Tetragonal CuAu5Ga2 from first principles

CuAu5Ga2 was modelled from Cu3Ge (Pm-3m) by replacing Ge by Ga, then replacing 83.3% of the Cu by Au in an ordered pattern.

The geometry is from r2SCAN (500 eV cutoff) under symmetry constraints. Values from PBEsol follow a separate relaxation.

Computing times, on virtual CPUs of a shared AMD EPYC server
Method | k-points | One run
r2SCAN | 11×11×11 | 1.8 min on 1 CPU
PBEsol | 11×11×11 | 65 s on 1 CPU
HSE03 | 9×9×9 | 42 s on 16 CPUs
One run is the wall time to compute the 8-atom cell from scratch, at fixed geometry with those k-points, plus any analysis of its bands, orbitals and charges, which differs between methods.

The cell's proportions changed by 41% as it relaxed. A machine-learned potential finds that this structure, once disturbed, distorts and gains at least 34 meV per atom. The density of states is a broadened average over interpolated bands, and can be 20% or more from the value at the Fermi level itself.

Tetragonal, I4/mmm (No. 139), with a = 6.367 Å, c = 6.486 Å
Au 8f (1/4, 1/4, 1/4), 2a (0, 0, 0)
Cu 2b (0, 0, 1/2)
Ga 4c (0, 1/2, 0)

At 0 K, r2SCAN finds it unstable, with imaginary vibration at the zone centre (down to 43i cm⁻¹).

Formation energy (eV/atom): r2SCAN gives −0.025, PBEsol gives −0.067
Volume per atom (Å³): r2SCAN gives 16.43, PBEsol gives 16.07
Density of states within 0.4 eV of E_F (states/eV per atom): r2SCAN gives 0.28, PBEsol gives 0.30

It has no band gap in r2SCAN. It has none in HSE03 either. The machine-learned potential PET-OMAD-S has no result, as it relaxes the crystal to another structure.